Relaxed structures: Ba4ZrTiSn2O12

Biaxial strain was applied to Ba4ZrTiSn2O12 in the (100) plane. Positive strain is tensile. Indices refer to the conventional cell of the ordered crystal (I4/mmm). On the tetragonal axes of the simpler crystal in which Zr and Ti aren't told apart, (100) is of the type {110}. The atoms and the rest of the lattice relaxed, so that the only stress is the imposed one.

Ba4ZrTiSn2O12 (I4/mmm), -1% biaxial strain in the (100) plane, relaxed in PBEsol (VASP):
{"group": "Immm", "cell": {"a": 5.76, "b": 5.855, "c": 16.231}, "sites": [["Ba", "4i", 0, 0, 0.1237], ["Ba", "4i", 0, 0, 0.3759], ["O", "4j", 0, 0.5, 0.126], ["O", "4j", 0, 0.5, 0.3792], ["O", "8k", 0.25, 0.25, 0.25], ["O", "8n", 0.2429, 0.2576, 0.5], ["Sn", "4j", 0, 0.5, 0.252], ["Ti", "2b", 0, 0.5, 0.5], ["Zr", "2d", 0, 0.5, 0]]}

Ba4ZrTiSn2O12 (I4/mmm), +1% biaxial strain in the (100) plane, relaxed in PBEsol (VASP):
{"group": "Immm", "cell": {"a": 5.782, "b": 5.876, "c": 16.558}, "sites": [["Ba", "4i", 0, 0, 0.1236], ["Ba", "4i", 0, 0, 0.3759], ["O", "4j", 0, 0.5, 0.1256], ["O", "4j", 0, 0.5, 0.3791], ["O", "8k", 0.25, 0.25, 0.25], ["O", "8n", 0.2429, 0.2577, 0.5], ["Sn", "4j", 0, 0.5, 0.2517], ["Ti", "2b", 0, 0.5, 0.5], ["Zr", "2d", 0, 0.5, 0]]}

Ba4ZrTiSn2O12 (I4/mmm), +2% biaxial strain in the (100) plane, relaxed in PBEsol (VASP):
{"group": "Immm", "cell": {"a": 5.747, "b": 5.934, "c": 16.722}, "sites": [["Ba", "4i", 0, 0, 0.1233], ["Ba", "4i", 0, 0, 0.3757], ["O", "4j", 0, 0.5, 0.1254], ["O", "4j", 0, 0.5, 0.379], ["O", "8k", 0.25, 0.25, 0.25], ["O", "8n", 0.2431, 0.258, 0.5], ["Sn", "4j", 0, 0.5, 0.2516], ["Ti", "2b", 0, 0.5, 0.5], ["Zr", "2d", 0, 0.5, 0]]}

Ba4ZrTiSn2O12 (I4/mmm), +2% biaxial strain in the (100) plane, other dimensions held, relaxed in PBEsol (VASP):
{"group": "Immm", "cell": {"a": 5.818, "b": 5.934, "c": 16.722}, "sites": [["Ba", "4i", 0, 0, 0.1235], ["Ba", "4i", 0, 0, 0.3758], ["O", "4j", 0, 0.5, 0.1254], ["O", "4j", 0, 0.5, 0.3791], ["O", "8k", 0.25, 0.25, 0.25], ["O", "8n", 0.243, 0.2577, 0.5], ["Sn", "4j", 0, 0.5, 0.2515], ["Ti", "2b", 0, 0.5, 0.5], ["Zr", "2d", 0, 0.5, 0]]}
